Relaxed structures: Ba2LaRuO6

In Ba2LaRuO6, one Ru atom in 4 was replaced by Si or P. All runs used one cell of 40 atoms, in which the atoms and the lattice relaxed.

Ba2LaRuO6 (P-1), spin-polarized, not the ground state, relaxed in r2SCAN+D3(BJ):
{"group": "P-1", "cell": {"a": 6.007, "b": 6.007, "c": 6.043, "alpha": 60.66, "beta": 60.34, "gamma": 60.15}, "sites": [["Ba", "2i", 0.2485, 0.2489, 0.2556], ["La", "1a", 0, 0, 0], ["O", "2i", 0.2384, 0.7503, 0.3073], ["O", "2i", 0.2748, 0.6719, 0.7806], ["O", "2i", 0.3033, 0.2424, 0.699], ["Ru", "1h", 0.5, 0.5, 0.5]]}

Ba2LaRuO6 (P-1), spin-polarized, not the ground state, relaxed in PBE0:
{"group": "P-1", "cell": {"a": 6.004, "b": 6.007, "c": 6.04, "alpha": 60.31, "beta": 60.55, "gamma": 60.12}, "sites": [["Ba", "2i", 0.2485, 0.2486, 0.2562], ["La", "1a", 0, 0, 0], ["O", "2i", 0.2437, 0.3035, 0.6991], ["O", "2i", 0.2508, 0.7601, 0.6926], ["O", "2i", 0.3276, 0.7243, 0.2215], ["Ru", "1h", 0.5, 0.5, 0.5]]}

Si substituting for Ru in Ba2LaRuO6 (P-1), 1 in 4, spin-polarized, not the ground state, relaxed in r2SCAN:
{"group": "P-1", "cell": {"a": 8.469, "b": 8.482, "c": 10.401, "alpha": 66.22, "beta": 66.17, "gamma": 89.9}, "sites": [["Ba", "2i", 0.1348, 0.1366, 0.7395], ["Ba", "2i", 0.1382, 0.6275, 0.7389], ["Ba", "2i", 0.3749, 0.8611, 0.2611], ["Ba", "2i", 0.3765, 0.3776, 0.2598], ["La", "1f", 0.5, 0, 0.5], ["La", "1g", 0, 0.5, 0.5], ["La", "2i", 0.2516, 0.2518, 0.9966], ["O", "2i", 0.0175, 0.7021, 0.0165], ["O", "2i", 0.0194, 0.774, 0.4965], ["O", "2i", 0.0915, 0.1148, 0.2732], ["O", "2i", 0.1522, 0.6368, 0.2273], ["O", "2i", 0.2084, 0.9739, 0.0017], ["O", "2i", 0.2374, 0.0271, 0.4799], ["O", "2i", 0.2795, 0.4861, 0.5072], ["O", "2i", 0.2924, 0.528, 0.9954], ["O", "2i", 0.3453, 0.8639, 0.7725], ["O", "2i", 0.3994, 0.3905, 0.7183], ["O", "2i", 0.481, 0.7969, 0.9863], ["O", "2i", 0.4887, 0.7164, 0.5015], ["Ru", "1b", 0, 0, 0.5], ["Ru", "2i", 0.2496, 0.7504, 0.9998], ["Si", "1h", 0.5, 0.5, 0.5]]}

Si substituting for Ru in Ba2LaRuO6 (P-1), 1 in 4, spin-polarized, not the ground state, relaxed in PBEsol:
{"group": "P-1", "cell": {"a": 8.404, "b": 8.435, "c": 10.289, "alpha": 66.26, "beta": 66.36, "gamma": 89.97}, "sites": [["Ba", "2i", 0.1348, 0.1365, 0.7403], ["Ba", "2i", 0.1396, 0.627, 0.7395], ["Ba", "2i", 0.3755, 0.8593, 0.2602], ["Ba", "2i", 0.3779, 0.38, 0.2588], ["La", "1f", 0.5, 0, 0.5], ["La", "1g", 0, 0.5, 0.5], ["La", "2i", 0.2511, 0.2513, 0.9978], ["O", "2i", 0.014, 0.6988, 0.0218], ["O", "2i", 0.0241, 0.7765, 0.4914], ["O", "2i", 0.0815, 0.118, 0.2743], ["O", "2i", 0.1588, 0.6335, 0.2273], ["O", "2i", 0.2056, 0.973, 0.0057], ["O", "2i", 0.2408, 0.0336, 0.4719], ["O", "2i", 0.2769, 0.4836, 0.5099], ["O", "2i", 0.2945, 0.5294, 0.9909], ["O", "2i", 0.3379, 0.8676, 0.772], ["O", "2i", 0.4021, 0.3878, 0.72], ["O", "2i", 0.4842, 0.8005, 0.9808], ["O", "2i", 0.4866, 0.7168, 0.5038], ["Ru", "1b", 0, 0, 0.5], ["Ru", "2i", 0.2493, 0.7506, 0.9995], ["Si", "1h", 0.5, 0.5, 0.5]]}

Si substituting for Ru in Ba2LaRuO6 (P-1), 1 in 4, spin-polarized, not the ground state, relaxed in r2SCAN+D3(BJ):
{"group": "P-1", "cell": {"a": 8.439, "b": 8.446, "c": 10.385, "alpha": 66.28, "beta": 66.15, "gamma": 89.91}, "sites": [["Ba", "2i", 0.1349, 0.1369, 0.739], ["Ba", "2i", 0.1378, 0.6272, 0.7389], ["Ba", "2i", 0.3746, 0.8618, 0.2616], ["Ba", "2i", 0.3759, 0.3767, 0.2605], ["La", "1f", 0.5, 0, 0.5], ["La", "1g", 0, 0.5, 0.5], ["La", "2i", 0.2519, 0.2519, 0.9963], ["O", "2i", 0.0193, 0.7003, 0.0131], ["O", "2i", 0.0208, 0.7732, 0.4979], ["O", "2i", 0.0962, 0.1138, 0.2726], ["O", "2i", 0.1486, 0.638, 0.2275], ["O", "2i", 0.2058, 0.9744, 0.0001], ["O", "2i", 0.2358, 0.0275, 0.4836], ["O", "2i", 0.2802, 0.4858, 0.5056], ["O", "2i", 0.2949, 0.5272, 0.9972], ["O", "2i", 0.3492, 0.8628, 0.7724], ["O", "2i", 0.3974, 0.3911, 0.7185], ["O", "2i", 0.4793, 0.7986, 0.9893], ["O", "2i", 0.488, 0.7168, 0.5006], ["Ru", "1b", 0, 0, 0.5], ["Ru", "2i", 0.2496, 0.7503, 0.9999], ["Si", "1h", 0.5, 0.5, 0.5]]}

Si substituting for Ru in Ba2LaRuO6 (P-1), 1 in 4, spin-polarized, not the ground state, relaxed in PBE0:
{"group": "P-1", "cell": {"a": 8.432, "b": 8.433, "c": 10.397, "alpha": 66.22, "beta": 66.18, "gamma": 89.85}, "sites": [["Ba", "2i", 0.137, 0.138, 0.7362], ["Ba", "2i", 0.1393, 0.6279, 0.7365], ["Ba", "2i", 0.3741, 0.8603, 0.2635], ["Ba", "2i", 0.3756, 0.3768, 0.2617], ["La", "1f", 0.5, 0, 0.5], ["La", "1g", 0, 0.5, 0.5], ["La", "2i", 0.2517, 0.2523, 0.9979], ["O", "2i", 0.0202, 0.7728, 0.4987], ["O", "2i", 0.0216, 0.7014, 0.0116], ["O", "2i", 0.0985, 0.114, 0.2722], ["O", "2i", 0.1462, 0.6392, 0.2267], ["O", "2i", 0.2054, 0.9736, 0.9993], ["O", "2i", 0.2347, 0.0262, 0.4857], ["O", "2i", 0.2808, 0.4867, 0.5043], ["O", "2i", 0.2955, 0.53, 0.9971], ["O", "2i", 0.35, 0.8634, 0.7732], ["O", "2i", 0.3954, 0.3902, 0.7202], ["O", "2i", 0.4759, 0.7977, 0.9918], ["O", "2i", 0.488, 0.7169, 0.5006], ["Ru", "1b", 0, 0, 0.5], ["Ru", "2i", 0.2486, 0.7513, 0.9999], ["Si", "1h", 0.5, 0.5, 0.5]]}

Si substituting for Ru in Ba2LaRuO6 (P-1), 1 in 4, spin-polarized, not the ground state, relaxed in HSE06:
{"group": "P-1", "cell": {"a": 8.434, "b": 8.435, "c": 10.397, "alpha": 66.19, "beta": 66.16, "gamma": 89.78}, "sites": [["Ba", "2i", 0.137, 0.1379, 0.7362], ["Ba", "2i", 0.1396, 0.628, 0.736], ["Ba", "2i", 0.3741, 0.8602, 0.2633], ["Ba", "2i", 0.3759, 0.3771, 0.2615], ["La", "1f", 0.5, 0, 0.5], ["La", "1g", 0, 0.5, 0.5], ["La", "2i", 0.252, 0.2522, 0.998], ["O", "2i", 0.0206, 0.7729, 0.4985], ["O", "2i", 0.0207, 0.7021, 0.0126], ["O", "2i", 0.0974, 0.1139, 0.2722], ["O", "2i", 0.1467, 0.6391, 0.2268], ["O", "2i", 0.2057, 0.9737, 0.9992], ["O", "2i", 0.2352, 0.0266, 0.4847], ["O", "2i", 0.2806, 0.4865, 0.5047], ["O", "2i", 0.2949, 0.53, 0.9971], ["O", "2i", 0.3486, 0.8632, 0.7731], ["O", "2i", 0.3959, 0.3903, 0.7202], ["O", "2i", 0.4761, 0.7973, 0.991], ["O", "2i", 0.4879, 0.717, 0.5006], ["Ru", "1b", 0, 0, 0.5], ["Ru", "2i", 0.2481, 0.7512, 0.9999], ["Si", "1h", 0.5, 0.5, 0.5]]}

P substituting for Ru in Ba2LaRuO6 (P-1), 1 in 4, spin-polarized, not the ground state, relaxed in r2SCAN:
{"group": "P-1", "cell": {"a": 8.469, "b": 8.471, "c": 10.372, "alpha": 113.93, "beta": 113.74, "gamma": 90.1}, "sites": [["Ba", "2i", 0.1255, 0.6319, 0.2551], ["Ba", "2i", 0.1268, 0.1244, 0.2554], ["Ba", "2i", 0.3682, 0.8722, 0.7446], ["Ba", "2i", 0.3694, 0.3699, 0.7439], ["La", "1f", 0.5, 0, 0.5], ["La", "1g", 0, 0.5, 0.5], ["La", "2i", 0.2465, 0.2462, 0.9925], ["O", "2i", 0.0114, 0.7931, 0.5047], ["O", "2i", 0.0198, 0.7081, 0.9936], ["O", "2i", 0.0976, 0.1076, 0.7066], ["O", "2i", 0.1478, 0.6276, 0.771], ["O", "2i", 0.2058, 0.9707, 0.9879], ["O", "2i", 0.2114, 0.0116, 0.5043], ["O", "2i", 0.2658, 0.4787, 0.4888], ["O", "2i", 0.292, 0.5267, 0.0074], ["O", "2i", 0.3539, 0.8734, 0.2289], ["O", "2i", 0.3981, 0.3743, 0.2705], ["O", "2i", 0.4791, 0.7227, 0.4882], ["O", "2i", 0.4823, 0.7945, 0.011], ["P", "1b", 0, 0, 0.5], ["Ru", "1h", 0.5, 0.5, 0.5], ["Ru", "2i", 0.2502, 0.7501, 0]]}

P substituting for Ru in Ba2LaRuO6 (P-1), 1 in 4, spin-polarized, not the ground state, relaxed in PBEsol:
{"group": "P-1", "cell": {"a": 8.407, "b": 8.413, "c": 10.255, "alpha": 113.74, "beta": 113.51, "gamma": 90.32}, "sites": [["Ba", "2i", 0.1263, 0.6337, 0.2545], ["Ba", "2i", 0.1276, 0.1246, 0.2558], ["Ba", "2i", 0.3663, 0.8714, 0.7453], ["Ba", "2i", 0.3692, 0.37, 0.7433], ["La", "1f", 0.5, 0, 0.5], ["La", "1g", 0, 0.5, 0.5], ["La", "2i", 0.2468, 0.2465, 0.9932], ["O", "2i", 0.0126, 0.7934, 0.508], ["O", "2i", 0.0162, 0.703, 0.9871], ["O", "2i", 0.0941, 0.1108, 0.708], ["O", "2i", 0.1567, 0.6228, 0.7707], ["O", "2i", 0.202, 0.9675, 0.9811], ["O", "2i", 0.2143, 0.0136, 0.5075], ["O", "2i", 0.2615, 0.4741, 0.4805], ["O", "2i", 0.296, 0.5296, 0.014], ["O", "2i", 0.3461, 0.8787, 0.2291], ["O", "2i", 0.4071, 0.3677, 0.2704], ["O", "2i", 0.4761, 0.7191, 0.4803], ["O", "2i", 0.4859, 0.7994, 0.0174], ["P", "1b", 0, 0, 0.5], ["Ru", "1h", 0.5, 0.5, 0.5], ["Ru", "2i", 0.2504, 0.7501, 0.9999]]}

P substituting for Ru in Ba2LaRuO6 (P-1), 1 in 4, spin-polarized, not the ground state, relaxed in r2SCAN+D3(BJ):
{"group": "P-1", "cell": {"a": 8.441, "b": 8.441, "c": 10.355, "alpha": 113.93, "beta": 113.78, "gamma": 90.06}, "sites": [["Ba", "2i", 0.1255, 0.6311, 0.2553], ["Ba", "2i", 0.1269, 0.1247, 0.2555], ["Ba", "2i", 0.3686, 0.8723, 0.7443], ["Ba", "2i", 0.3698, 0.3698, 0.7439], ["La", "1f", 0.5, 0, 0.5], ["La", "1g", 0, 0.5, 0.5], ["La", "2i", 0.2462, 0.246, 0.9921], ["O", "2i", 0.0117, 0.7923, 0.5035], ["O", "2i", 0.0211, 0.7069, 0.9962], ["O", "2i", 0.0993, 0.1065, 0.7067], ["O", "2i", 0.1442, 0.6296, 0.7709], ["O", "2i", 0.2044, 0.9722, 0.9906], ["O", "2i", 0.211, 0.0117, 0.503], ["O", "2i", 0.2674, 0.4784, 0.4922], ["O", "2i", 0.2935, 0.5254, 0.0048], ["O", "2i", 0.357, 0.8711, 0.229], ["O", "2i", 0.3942, 0.3772, 0.2701], ["O", "2i", 0.4784, 0.7244, 0.4914], ["O", "2i", 0.481, 0.7956, 0.0082], ["P", "1b", 0, 0, 0.5], ["Ru", "1h", 0.5, 0.5, 0.5], ["Ru", "2i", 0.2502, 0.7501, 0]]}

P substituting for Ru in Ba2LaRuO6 (P-1), 1 in 4, spin-polarized, not the ground state, relaxed in PBE0:
{"group": "P-1", "cell": {"a": 8.441, "b": 8.442, "c": 10.341, "alpha": 113.94, "beta": 113.77, "gamma": 90.09}, "sites": [["Ba", "2i", 0.1252, 0.6321, 0.2553], ["Ba", "2i", 0.1262, 0.124, 0.2556], ["Ba", "2i", 0.3681, 0.8729, 0.7447], ["Ba", "2i", 0.369, 0.3695, 0.7439], ["La", "1f", 0.5, 0, 0.5], ["La", "1g", 0, 0.5, 0.5], ["La", "2i", 0.2469, 0.2467, 0.9935], ["O", "2i", 0.0114, 0.7931, 0.5042], ["O", "2i", 0.0211, 0.7087, 0.9948], ["O", "2i", 0.0982, 0.1071, 0.7065], ["O", "2i", 0.1466, 0.6289, 0.7716], ["O", "2i", 0.2063, 0.9706, 0.989], ["O", "2i", 0.211, 0.0116, 0.5039], ["O", "2i", 0.2671, 0.4788, 0.4904], ["O", "2i", 0.2913, 0.5267, 0.0059], ["O", "2i", 0.3547, 0.8719, 0.2283], ["O", "2i", 0.3967, 0.376, 0.2712], ["O", "2i", 0.4789, 0.7229, 0.4895], ["O", "2i", 0.4812, 0.794, 0.0101], ["P", "1b", 0, 0, 0.5], ["Ru", "1h", 0.5, 0.5, 0.5], ["Ru", "2i", 0.2502, 0.7501, 0]]}

P substituting for Ru in Ba2LaRuO6 (P-1), 1 in 4, spin-polarized, not the ground state, relaxed in HSE06:
{"group": "P-1", "cell": {"a": 8.441, "b": 8.443, "c": 10.34, "alpha": 113.94, "beta": 113.77, "gamma": 90.1}, "sites": [["Ba", "2i", 0.1252, 0.6322, 0.2553], ["Ba", "2i", 0.1262, 0.1239, 0.2556], ["Ba", "2i", 0.368, 0.873, 0.7447], ["Ba", "2i", 0.369, 0.3695, 0.7439], ["La", "1f", 0.5, 0, 0.5], ["La", "1g", 0, 0.5, 0.5], ["La", "2i", 0.247, 0.2467, 0.9937], ["O", "2i", 0.0115, 0.7931, 0.5043], ["O", "2i", 0.021, 0.7087, 0.9946], ["O", "2i", 0.0981, 0.1072, 0.7065], ["O", "2i", 0.1469, 0.6288, 0.7716], ["O", "2i", 0.2063, 0.9705, 0.9888], ["O", "2i", 0.211, 0.0117, 0.504], ["O", "2i", 0.267, 0.4785, 0.4902], ["O", "2i", 0.2913, 0.5267, 0.0061], ["O", "2i", 0.3545, 0.8721, 0.2284], ["O", "2i", 0.397, 0.3758, 0.2712], ["O", "2i", 0.4786, 0.7228, 0.4893], ["O", "2i", 0.4814, 0.794, 0.0104], ["P", "1b", 0, 0, 0.5], ["Ru", "1h", 0.5, 0.5, 0.5], ["Ru", "2i", 0.2502, 0.7501, 0]]}
